Relaxed structures: Zn5S2Se2Te

In Zn5S2Se2Te, every Zn atom was replaced by Cd, Hg or Pb. Each began in the structure of Zn5S2Se2Te, and the atoms and the lattice relaxed within its symmetry.

Zn5S2Se2Te (Imm2), relaxed in r2SCAN (our DFT code):
{"group": "Imm2", "cell": {"a": 4.004, "b": 4.004, "c": 28.066}, "sites": [["S", "2a", 0, 0, 0.1439], ["S", "2a", 0, 0, 0.9527], ["Se", "2a", 0, 0, 0.3571], ["Se", "2a", 0, 0, 0.5483], ["Te", "2a", 0, 0, 0.748], ["Zn", "2b", 0, 0.5, 0.1894], ["Zn", "2b", 0, 0.5, 0.4076], ["Zn", "2b", 0, 0.5, 0.5986], ["Zn", "2b", 0, 0.5, 0.8065], ["Zn", "2b", 0, 0.5, 0.998]]}

Zn5S2Se2Te (Imm2), relaxed in r2SCAN+rVV10 (our DFT code):
{"group": "Imm2", "cell": {"a": 3.987, "b": 3.988, "c": 27.925}, "sites": [["S", "2a", 0, 0, 0.1438], ["S", "2a", 0, 0, 0.9528], ["Se", "2a", 0, 0, 0.3571], ["Se", "2a", 0, 0, 0.5483], ["Te", "2a", 0, 0, 0.748], ["Zn", "2b", 0, 0.5, 0.1893], ["Zn", "2b", 0, 0.5, 0.4076], ["Zn", "2b", 0, 0.5, 0.5986], ["Zn", "2b", 0, 0.5, 0.8066], ["Zn", "2b", 0, 0.5, 0.9979]]}

Zn5S2Se2Te (Imm2), relaxed in LDA (CP2K):
{"group": "Imm2", "cell": {"a": 3.946, "b": 3.946, "c": 27.668}, "sites": [["S", "2b", 0, 0.5, 0.1438], ["S", "2b", 0, 0.5, 0.9528], ["Se", "2b", 0, 0.5, 0.3571], ["Se", "2b", 0, 0.5, 0.5483], ["Te", "2b", 0, 0.5, 0.7479], ["Zn", "2a", 0, 0, 0.1891], ["Zn", "2a", 0, 0, 0.4077], ["Zn", "2a", 0, 0, 0.5987], ["Zn", "2a", 0, 0, 0.8066], ["Zn", "2a", 0, 0, 0.9979]]}

Cd5S2Se2Te (Imm2), relaxed in r2SCAN (our DFT code):
{"group": "Imm2", "cell": {"a": 4.339, "b": 4.34, "c": 30.346}, "sites": [["Cd", "2b", 0, 0.5, 0.1899], ["Cd", "2b", 0, 0.5, 0.4073], ["Cd", "2b", 0, 0.5, 0.5985], ["Cd", "2b", 0, 0.5, 0.8062], ["Cd", "2b", 0, 0.5, 0.9981], ["S", "2a", 0, 0, 0.144], ["S", "2a", 0, 0, 0.9527], ["Se", "2a", 0, 0, 0.3569], ["Se", "2a", 0, 0, 0.5483], ["Te", "2a", 0, 0, 0.7481]]}

Cd5S2Se2Te (Imm2), relaxed in PBEsol (our DFT code):
{"group": "Imm2", "cell": {"a": 4.297, "b": 4.298, "c": 30.113}, "sites": [["Cd", "2b", 0, 0.5, 0.1899], ["Cd", "2b", 0, 0.5, 0.4073], ["Cd", "2b", 0, 0.5, 0.5987], ["Cd", "2b", 0, 0.5, 0.8061], ["Cd", "2b", 0, 0.5, 0.998], ["S", "2a", 0, 0, 0.1442], ["S", "2a", 0, 0, 0.9526], ["Se", "2a", 0, 0, 0.3568], ["Se", "2a", 0, 0, 0.5484], ["Te", "2a", 0, 0, 0.748]]}

Cd5S2Se2Te (Imm2), relaxed in r2SCAN+rVV10 (our DFT code):
{"group": "Imm2", "cell": {"a": 4.32, "b": 4.32, "c": 30.139}, "sites": [["Cd", "2a", 0, 0, 0.1897], ["Cd", "2a", 0, 0, 0.4074], ["Cd", "2a", 0, 0, 0.5985], ["Cd", "2a", 0, 0, 0.8063], ["Cd", "2a", 0, 0, 0.9981], ["S", "2b", 0, 0.5, 0.144], ["S", "2b", 0, 0.5, 0.9527], ["Se", "2b", 0, 0.5, 0.357], ["Se", "2b", 0, 0.5, 0.5483], ["Te", "2b", 0, 0.5, 0.748]]}

Cd5S2Se2Te (Imm2), relaxed in LDA (CP2K):
{"group": "Imm2", "cell": {"a": 4.274, "b": 4.274, "c": 29.926}, "sites": [["Cd", "2a", 0, 0, 0.1901], ["Cd", "2a", 0, 0, 0.407], ["Cd", "2a", 0, 0, 0.5985], ["Cd", "2a", 0, 0, 0.8062], ["Cd", "2a", 0, 0, 0.9982], ["S", "2b", 0, 0.5, 0.1442], ["S", "2b", 0, 0.5, 0.9526], ["Se", "2b", 0, 0.5, 0.3567], ["Se", "2b", 0, 0.5, 0.5484], ["Te", "2b", 0, 0.5, 0.7482]]}

Hg5S2Se2Te (Imm2), relaxed in r2SCAN (our DFT code):
{"group": "Imm2", "cell": {"a": 4.374, "b": 4.375, "c": 30.534}, "sites": [["Hg", "2b", 0, 0.5, 0.0019], ["Hg", "2b", 0, 0.5, 0.1943], ["Hg", "2b", 0, 0.5, 0.4013], ["Hg", "2b", 0, 0.5, 0.5928], ["Hg", "2b", 0, 0.5, 0.8096], ["S", "2a", 0, 0, 0.3557], ["S", "2a", 0, 0, 0.5474], ["Se", "2a", 0, 0, 0.1434], ["Se", "2a", 0, 0, 0.9516], ["Te", "2a", 0, 0, 0.7519]]}

Hg5S2Se2Te (Imm2), relaxed in PBEsol (our DFT code):
{"group": "Imm2", "cell": {"a": 4.332, "b": 4.332, "c": 30.329}, "sites": [["Hg", "2a", 0, 0, 0.002], ["Hg", "2a", 0, 0, 0.1944], ["Hg", "2a", 0, 0, 0.4011], ["Hg", "2a", 0, 0, 0.5929], ["Hg", "2a", 0, 0, 0.8096], ["S", "2b", 0, 0.5, 0.3555], ["S", "2b", 0, 0.5, 0.5475], ["Se", "2b", 0, 0.5, 0.1436], ["Se", "2b", 0, 0.5, 0.9516], ["Te", "2b", 0, 0.5, 0.7519]]}

Hg5S2Se2Te (Imm2), relaxed in LDA (CP2K):
{"group": "Imm2", "cell": {"a": 4.302, "b": 4.302, "c": 30.062}, "sites": [["Hg", "2a", 0, 0, 0.0019], ["Hg", "2a", 0, 0, 0.194], ["Hg", "2a", 0, 0, 0.4013], ["Hg", "2a", 0, 0, 0.5927], ["Hg", "2a", 0, 0, 0.81], ["S", "2b", 0, 0.5, 0.3558], ["S", "2b", 0, 0.5, 0.5474], ["Se", "2b", 0, 0.5, 0.1433], ["Se", "2b", 0, 0.5, 0.9516], ["Te", "2b", 0, 0.5, 0.752]]}
